Relaxed structures: VTaO4

Biaxial strain was applied to VTaO4 in the (001) plane. Positive strain is tensile. The atoms and the rest of the lattice relaxed, so that the only stress is the imposed one.

VTaO4 (I41md), -2% biaxial strain in the (001) plane, spin-polarized, relaxed in PBEsol (VASP):
{"group": "I4_1md", "cell": {"a": 6.494, "c": 6.048}, "sites": [["O", "8b", 0, 0.2963, 0.7473], ["O", "8b", 0, 0.3038, 0.2506], ["Ta", "4a", 0, 0, 0.2602], ["V", "4a", 0, 0, 0.7439]]}

VTaO4 (I41md), -1% biaxial strain in the (001) plane, spin-polarized, relaxed in PBEsol (VASP):
{"group": "I4_1md", "cell": {"a": 6.56, "c": 5.993}, "sites": [["O", "8b", 0, 0.2958, 0.7471], ["O", "8b", 0, 0.3027, 0.2506], ["Ta", "4a", 0, 0, 0.2601], ["V", "4a", 0, 0, 0.7444]]}

VTaO4 (I41md), +1% biaxial strain in the (001) plane, spin-polarized, relaxed in PBEsol (VASP):
{"group": "I4_1md", "cell": {"a": 6.693, "c": 5.893}, "sites": [["O", "8b", 0, 0.2955, 0.7469], ["O", "8b", 0, 0.3007, 0.2506], ["Ta", "4a", 0, 0, 0.2596], ["V", "4a", 0, 0, 0.7453]]}

VTaO4 (I41md), +2% biaxial strain in the (001) plane, spin-polarized, relaxed in PBEsol (VASP):
{"group": "I4_1md", "cell": {"a": 6.759, "c": 5.849}, "sites": [["O", "8b", 0, 0.2957, 0.7469], ["O", "8b", 0, 0.3, 0.2507], ["Ta", "4a", 0, 0, 0.2592], ["V", "4a", 0, 0, 0.7457]]}

VTaO4 (I41md), +2% biaxial strain in the (001) plane, other dimensions held, spin-polarized, relaxed in PBEsol (VASP):
{"group": "I4_1md", "cell": {"a": 6.759, "c": 5.941}, "sites": [["O", "8b", 0, 0.2969, 0.7456], ["O", "8b", 0, 0.3011, 0.252], ["Ta", "4a", 0, 0, 0.2593], ["V", "4a", 0, 0, 0.7455]]}
